Relaxed structures: Mg3Zn4O7

One point defect at a time was put into Mg3Zn4O7: O vacancy (site 3 of 4); Zn vacancy (site 1 of 2); Zn vacancy (site 2 of 2). The perfect cell has 28 atoms. Its lattice was held, and the atoms relaxed.

A neutral O vacancy (site 3 of 4) in Mg3Zn4O7 (Imm2), 28-atom cell, relaxed in r2SCAN:
27
Lattice="3.2294 0 -4.5472 -3.2294 0 -4.5472 1.6147 11.2585 2.2736" pbc="T T T"
Mg 1.615 0.033 -6.81
Mg 1.614 6.445 -6.812
Zn 1.604 9.676 -6.801
Mg -1.615 0.012 -6.701
O -0.037 3.189 -5.743
O -0.003 6.421 -5.688
O 0.026 0.048 -5.646
Mg -0.012 4.786 -4.566
Zn -0.002 8.036 -4.551
Zn 0.144 1.667 -4.459
Zn 3.082 1.67 -4.456
O -1.615 1.602 -3.457
O 1.616 4.796 -3.445
O -1.615 4.851 -3.428
O 1.619 8.04 -3.396
O -1.619 8.063 -3.395
Zn 1.615 3.03 -2.47
Zn -1.614 3.216 -2.308
Mg 1.616 6.403 -2.279
Zn 1.625 9.66 -2.258
O 0.038 3.187 -1.197
O -0.026 0.057 -1.1
O 0.003 6.41 -1.147
O 0.001 9.673 -1.119
O 3.228 9.713 -1.081
Mg 0.013 4.783 -0.02
Zn 0.002 8.031 -0.016

A neutral O vacancy (site 3 of 4) in Mg3Zn4O7 (Imm2), 28-atom cell, relaxed in PBEsol:
27
Lattice="3.2336 0 -4.5455 -3.2336 0 -4.5455 1.6168 11.2581 2.2728" pbc="T T T"
Mg 1.617 0.034 -6.807
Mg 1.616 6.451 -6.806
Zn 1.607 9.678 -6.798
Mg -1.617 0.019 -6.702
O -0.039 3.18 -5.748
O -0.003 6.423 -5.68
O 0.026 0.05 -5.638
Mg -0.012 4.778 -4.562
Zn 0.141 1.666 -4.459
Zn 3.088 1.669 -4.456
Zn -0.002 8.039 -4.549
O -1.617 1.607 -3.46
O -1.617 4.848 -3.42
O 1.618 4.79 -3.438
O 1.621 8.047 -3.4
O -1.621 8.071 -3.399
Zn 1.617 3.026 -2.474
Zn -1.616 3.214 -2.306
Mg 1.618 6.409 -2.276
Zn 1.627 9.661 -2.257
O 0.04 3.177 -1.204
O -0.026 0.059 -1.094
O 0.004 6.411 -1.14
O 0.001 9.669 -1.124
O 3.233 9.711 -1.087
Mg 0.013 4.774 -0.017
Zn 0.003 8.032 -0.017

A neutral Zn vacancy (site 1 of 2) in Mg3Zn4O7 (Imm2), 28-atom cell, spin-polarized, relaxed in r2SCAN:
27
Lattice="3.2294 0 -4.5472 -3.2294 0 -4.5472 1.6147 11.2585 2.2736" pbc="T T T"
Mg 1.614 0.007 -6.813
Mg 1.614 6.424 -6.805
Zn 1.604 9.634 -6.813
O 0.006 6.43 -5.683
O 0.204 3.197 -5.607
Zn 0.024 1.611 -4.55
Zn 3.205 1.601 -4.555
Mg 0.002 4.822 -4.541
Mg 3.228 4.825 -4.545
Zn 0.009 8.019 -4.533
Zn 3.221 8.04 -4.549
Mg 0.001 11.231 -4.491
O 1.614 1.416 -3.502
O -1.616 1.582 -3.461
O 1.616 5.092 -3.527
O -1.615 4.836 -3.444
O -1.618 8.026 -3.403
O 1.619 8.072 -3.391
O 1.624 11.25 -3.413
Zn -1.617 3.211 -2.363
Mg 1.617 6.492 -2.213
Zn 1.626 9.668 -2.248
O -0.208 3.194 -1.058
O -0.005 6.438 -1.139
O 3.233 9.638 -1.108
O -0.003 9.664 -1.128
O 1.605 11.237 1.132

A neutral Zn vacancy (site 1 of 2) in Mg3Zn4O7 (Imm2), 28-atom cell, spin-polarized, relaxed in PBEsol:
27
Lattice="3.2336 0 -4.5455 -3.2336 0 -4.5455 1.6168 11.2581 2.2728" pbc="T T T"
Mg 1.617 0.011 -6.802
Mg 1.616 6.424 -6.792
Zn 1.608 9.638 -6.809
O -0.001 6.435 -5.674
O 0.172 3.185 -5.622
Zn 3.211 1.614 -4.555
Zn 0.023 1.624 -4.549
Mg 0.002 4.807 -4.533
Mg 3.232 4.811 -4.536
Zn 0.007 8.015 -4.532
Zn 3.227 8.036 -4.547
Mg 0 11.238 -4.498
O 1.617 1.401 -3.531
O -1.617 1.59 -3.457
O 1.618 5.094 -3.53
O -1.617 4.829 -3.425
O -1.62 8.034 -3.402
O 1.62 8.09 -3.4
O 1.62 11.249 -3.408
Zn -1.618 3.214 -2.331
Mg 1.618 6.489 -2.223
Zn 1.626 9.673 -2.248
O -0.175 3.183 -1.074
O 0.001 6.443 -1.131
O 3.235 9.629 -1.116
O -0.002 9.66 -1.129
O 1.614 11.233 1.137

A neutral Zn vacancy (site 2 of 2) in Mg3Zn4O7 (Imm2), 28-atom cell, spin-polarized, relaxed in r2SCAN:
27
Lattice="3.2294 0 -4.5472 -3.2294 0 -4.5472 1.6147 11.2585 2.2736" pbc="T T T"
Mg 1.625 6.426 -6.765
Zn 1.618 9.617 -6.801
O -0.001 0.004 -5.733
O -0.002 3.242 -5.735
O -0.003 6.41 -5.673
Zn -0.003 1.621 -4.632
Mg -0.002 4.807 -4.526
Mg 3.231 4.835 -4.485
Zn -0.002 8.028 -4.549
Zn 3.233 8.048 -4.535
O -1.607 4.857 -3.399
O 1.606 4.866 -3.403
O -1.609 8.007 -3.39
O 1.611 8.041 -3.4
O -1.41 1.629 -3.331
O 1.406 1.629 -3.33
Mg -1.615 -0.001 -2.281
Zn -1.59 3.222 -2.282
Zn 1.588 3.228 -2.287
Zn 1.613 9.668 -2.285
Mg 1.606 6.451 -2.234
O -0.001 3.4 -1.226
O 0.005 6.438 -1.104
O 0.002 9.644 -1.137
O 3.229 9.635 -1.142
Mg 3.231 11.252 -0.013
O 1.616 11.008 1.016

A neutral Zn vacancy (site 2 of 2) in Mg3Zn4O7 (Imm2), 28-atom cell, spin-polarized, relaxed in PBEsol:
27
Lattice="3.2336 0 -4.5455 -3.2336 0 -4.5455 1.6168 11.2581 2.2728" pbc="T T T"
Mg 1.625 6.423 -6.754
O 0 0.006 -5.711
O -0.003 3.23 -5.732
O -0.003 6.411 -5.657
Zn -0.003 1.618 -4.598
Mg -0.003 4.797 -4.513
Mg 3.235 4.825 -4.486
Zn -0.001 8.031 -4.545
Zn 3.237 8.051 -4.531
O -1.615 4.852 -3.392
O 1.613 4.865 -3.396
O -1.612 8 -3.395
O 1.614 8.051 -3.399
O -1.446 1.637 -3.348
O 1.442 1.639 -3.347
Mg -1.62 0.011 -2.278
Mg 1.623 0.006 -2.284
Zn -1.597 3.207 -2.285
Zn 1.593 3.216 -2.29
Zn -1.613 9.625 -2.274
Zn 1.616 9.672 -2.276
Mg 1.61 6.453 -2.228
O -0.002 3.412 -1.256
O 0.005 6.445 -1.094
O -0.005 9.638 -1.143
O 3.241 9.627 -1.146
O 1.619 11.002 1.002
